Computed properties of Al2Ga4NP3As2 (Pm)

Al2Ga4NP3As2 was derived from Ga6NP3As2 (Pm; itself made from GaP by substitution) by replacing 33.3% of the Ga by Al in an ordered pattern.

Method
r2SCAN: meta-GGA DFT (VASP), gave the structure
HSE06: hybrid DFT (VASP), at the r2SCAN geometry
PBEsol: plane-wave DFT (VASP), relaxed for itself
PET-MAD-S 1.6: machine-learned potential, relaxed for itself

Computing times, on virtual CPUs of a shared Intel Xeon server
Method | k-points | One run
r2SCAN (VASP) | 4×7×3 | 4.9 min on 4 CPUs
PBEsol (VASP) | 4×7×3 | 3.3 min on 2 CPUs
mTASK (VASP) | 4×7×3 | 8.7 min on 2 CPUs
PBE0 (VASP) | 2×4×2 | 7.6 min on 8 CPUs
HSE06 (VASP) | 2×4×2 | 7.4 min on 8 CPUs
PET-MAD-S 1.6 | n/a | under 1 s on 1 CPU
One run is the wall time to compute the 12-atom cell from scratch, at fixed geometry with those k-points, plus any analysis of its bands, orbitals and charges, which differs between methods.

The formation energy's elemental references include orthorhombic P.

Properties
Method | Band gap (eV) | Formation energy (eV/atom) | Volume per atom (Å³) | Bulk modulus (GPa)
r2SCAN | 0.00 | −0.487 | 19.37 | n/a
HSE06 | 0.32 | n/a | n/a | n/a
PBEsol | 0.00 | −0.362 | 19.29 | n/a
PET-MAD-S 1.6 | n/a | −0.478 | 19.36 | 83

It has no band gap in r2SCAN.

Stability
At 0 K, PET-MAD-S 1.6 finds no imaginary vibration in a supercell of 48 atoms.

Structure
Monoclinic, Pm (No. 6), with a = 6.575 Å, b = 3.814 Å, c = 9.272 Å, β = 90.5°
N 1b (0.494, 1/2, 0.246)
P 1a (0.657, 0, 0.567), 1a (0.002, 0, 0.248), 1a (0.346, 0, 0.936)
Ga 1a (0.007, 0, 0.998), 1b (0.202, 1/2, 0.319), 1a (0.345, 0, 0.683), 1a (0.635, 0, 0.313)
Al 1b (0.495, 1/2, 0.041), 1b (0.823, 1/2, 0.652)
As 1b (0.820, 1/2, 0.914), 1b (0.175, 1/2, 0.583)